Crystal record: Ge10Sn3SiC2 (Cm)

This crystal was derived from Ge5Si2C (Cmm2; itself made from Ge by substitution) by replacing 75% of the Si by Sn in an ordered pattern.

How was it computed?
VASP relaxed the cell in r2SCAN, with PBE PAW potentials (C, Si, Ge_d, Sn_d), a 520 eV cutoff, Gaussian smearing of 0.1 eV. A copy was also relaxed with PBEsol (GPAW) and the machine-learned potential PET-MAD-S 1.6.

Computing times, on virtual CPUs of a shared Intel Xeon server
Method | k-points | One run
r2SCAN (VASP) | 6×6×6 | not given
r2SCAN (GPAW) | 6×6×6 | 11 min on 8 CPUs
PBEsol (GPAW) | 6×6×6 | 4.4 min on 8 CPUs
PET-MAD-S 1.6 | n/a | under 1 s on 1 CPU
One run is the wall time to compute the 16-atom cell from scratch, at fixed geometry with those k-points, plus any analysis of its bands, orbitals and charges, which differs between methods.

The formation energy's elemental references include diamond-cubic C. The density of states is a broadened average over interpolated bands, and can be 20% or more from the value at the Fermi level itself.

Where are the atoms?
The crystal is monoclinic (Cm). Its primitive cell in extended XYZ format, in Å:
16
Lattice="-7.8838 0 0.0267 3.923 -3.9168 5.5627 -3.9608 3.9168 5.5893" pbc="T T T"
C -0.123 0 2.795
C -0.033 0 8.471
Sn -6.094 0 1.543
Sn -6.129 0 7.119
Sn -1.835 0 7.109
Si -1.747 0 1.58
Ge -1.991 -1.961 5.452
Ge -5.918 2.072 5.579
Ge -3.967 2.161 4.065
Ge -0.021 -1.775 4.057
Ge -3.832 0 2.823
Ge -3.981 0 8.478
Ge -9.874 1.961 5.478
Ge 1.966 -2.072 5.552
Ge -3.967 -2.161 4.065
Ge -7.905 1.775 4.084

What does the calculation predict?
Formation energy (eV/atom): r2SCAN gives 0.353, PBEsol gives 0.342, PET-MAD-S 1.6 gives 0.331
Volume per atom (Å³): r2SCAN gives 21.52, PBEsol gives 21.44, PET-MAD-S 1.6 gives 21.43
Bulk modulus (GPa): PET-MAD-S 1.6 gives 75
Density of states within 0.4 eV of E_F (states/eV per atom): r2SCAN gives 0.13, PBEsol gives 0.19

It has no band gap in r2SCAN.

What is known of its stability?
At 0 K, PET-MAD-S 1.6 finds no imaginary vibration at the zone centre. In r2SCAN it is unstable against its elements.